Computed properties of BeHg3STe3 (Pmm2)

The starting structure is that of HgTe (F-43m), with 1/4 of the Te replaced by S and 1/4 of the Hg replaced by Be in one ordered arrangement.

Method
r2SCAN: meta-GGA DFT (VASP), gave the structure
PBEsol: plane-wave DFT (VASP), relaxed for itself
PET-OMAD-S: machine-learned potential, relaxed for itself

Computing times, on virtual CPUs of a shared Intel Xeon server
Method | k-points | One run
r2SCAN (VASP) | 9×4×6 | 3.4 min on 6 CPUs
PBEsol (VASP) | 9×4×6 | 2.2 min on 2 CPUs
LAK (VASP) | 9×4×6 | 5.6 min on 2 CPUs
HSE06 (VASP) | 8×4×6 | 15 min on 16 CPUs
PET-OMAD-S | n/a | under 1 s on 1 CPU
One run is the wall time to compute the 8-atom cell from scratch, at fixed geometry with those k-points, plus any analysis of its bands, orbitals and charges, which differs between methods. HSE06 (VASP) takes its exact exchange from every second k-point along each axis.

A machine-learned potential finds that this structure, once disturbed, distorts and gains at least 38 meV per atom. The formation energy's elemental references include the S8 molecule. Optical values are for the mean permittivity over polarisations, from direct transitions, broadened by 0.1 eV or more, and lack excitons, local fields and phonons. They have a k-mesh of their own (14×6×10), which can leave them a few per cent off.

Structure
The crystal is orthorhombic (Pmm2). Its primitive cell in JSON:
{"lattice_angstrom": [[4.2762, 0.0, 0.0], [0.0, 8.8658, 0.0], [0.0, 0.0, 6.1564]], "species": ["Be", "S", "Te", "Te", "Te", "Hg", "Hg", "Hg"], "fractional": [[0.0, 0.0, 0.9726], [0.5, 0.0, 0.8101], [0.0, 0.2161, 0.2205], [0.5, 0.5, 0.7207], [0.0, 0.7839, 0.2205], [0.5, 0.2122, 0.5195], [0.0, 0.5, 0.0166], [0.5, 0.7878, 0.5195]]}

Properties
Formation energy (eV/atom): r2SCAN gives −0.230, PBEsol gives −0.174, PET-OMAD-S gives −0.181
Volume per atom (Å³): r2SCAN gives 29.18, PBEsol gives 28.37, PET-OMAD-S gives 28.25
Reflectance at 589 nm (%): r2SCAN gives 38.0, PBEsol gives 38.8
Refractive index at 589 nm: r2SCAN gives 3.69, PBEsol gives 3.54

It has no band gap in r2SCAN.

Stability
At 0 K, PET-OMAD-S finds a vibration that is very soft or unstable.